Relaxed structures: Ta5Mo

In Ta5Mo, every Mo atom was replaced by V, Cr or W. Each began in the structure of Ta5Mo, and the atoms and the lattice relaxed within its symmetry.

Ta5Mo (P-3m1), relaxed in MS-PBEl (VASP):
{"group": "P-3m1", "cell": {"a": 4.616, "c": 5.636}, "sites": [["Mo", "1b", 0, 0, 0.5], ["Ta", "1a", 0, 0, 0], ["Ta", "2d", "1/3", "2/3", 0.1573], ["Ta", "2d", "1/3", "2/3", 0.6568]]}

Ta5Mo (P-3m1), relaxed in HSE03 (our DFT code):
{"group": "P-3m1", "cell": {"a": 4.627, "c": 5.702}, "sites": [["Mo", "1b", 0, 0, 0.5], ["Ta", "1a", 0, 0, 0], ["Ta", "2d", "1/3", "2/3", 0.1515], ["Ta", "2d", "1/3", "2/3", 0.6525]]}

Ta5V (P-3m1), relaxed in PBEsol (our DFT code):
{"group": "P-3m1", "cell": {"a": 4.576, "c": 5.61}, "sites": [["Ta", "1a", 0, 0, 0], ["Ta", "2d", "1/3", "2/3", 0.1656], ["Ta", "2d", "1/3", "2/3", 0.6578], ["V", "1b", 0, 0, 0.5]]}

Ta5V (P-3m1), relaxed in MS-PBEl (VASP):
{"group": "P-3m1", "cell": {"a": 4.585, "c": 5.63}, "sites": [["Ta", "1a", 0, 0, 0], ["Ta", "2d", "1/3", "2/3", 0.1648], ["Ta", "2d", "1/3", "2/3", 0.657], ["V", "1b", 0, 0, 0.5]]}

Ta5V (P-3m1), relaxed in HSE06 (our DFT code):
{"group": "P-3m1", "cell": {"a": 4.594, "c": 5.693}, "sites": [["Ta", "1a", 0, 0, 0], ["Ta", "2d", "1/3", "2/3", 0.1603], ["Ta", "2d", "1/3", "2/3", 0.6491], ["V", "1b", 0, 0, 0.5]]}

Ta5Cr (P-3m1), relaxed in MS-PBEl (VASP):
{"group": "P-3m1", "cell": {"a": 4.547, "c": 5.609}, "sites": [["Cr", "1b", 0, 0, 0.5], ["Ta", "1a", 0, 0, 0], ["Ta", "2d", "1/3", "2/3", 0.1594], ["Ta", "2d", "1/3", "2/3", 0.6507]]}

Ta5Cr (P-3m1), relaxed in HSE06 (our DFT code):
{"group": "P-3m1", "cell": {"a": 4.551, "c": 5.706}, "sites": [["Cr", "1b", 0, 0, 0.5], ["Ta", "1a", 0, 0, 0], ["Ta", "2d", "1/3", "2/3", 0.1509], ["Ta", "2d", "1/3", "2/3", 0.6438]]}

Ta5Cr (P-3m1), relaxed in HSE03 (our DFT code):
{"group": "P-3m1", "cell": {"a": 4.555, "c": 5.696}, "sites": [["Cr", "1b", 0, 0, 0.5], ["Ta", "1a", 0, 0, 0], ["Ta", "2d", "1/3", "2/3", 0.1521], ["Ta", "2d", "1/3", "2/3", 0.6448]]}

Ta5W (P-3m1), relaxed in MS-PBEl (VASP):
{"group": "P-3m1", "cell": {"a": 4.614, "c": 5.644}, "sites": [["Ta", "1a", 0, 0, 0], ["Ta", "2d", "1/3", "2/3", 0.1615], ["Ta", "2d", "1/3", "2/3", 0.6597], ["W", "1b", 0, 0, 0.5]]}

Ta5W (P-3m1), relaxed in HSE06 (our DFT code):
{"group": "P-3m1", "cell": {"a": 4.632, "c": 5.7}, "sites": [["Ta", "1a", 0, 0, 0], ["Ta", "2d", "1/3", "2/3", 0.1554], ["Ta", "2d", "1/3", "2/3", 0.6556], ["W", "1b", 0, 0, 0.5]]}
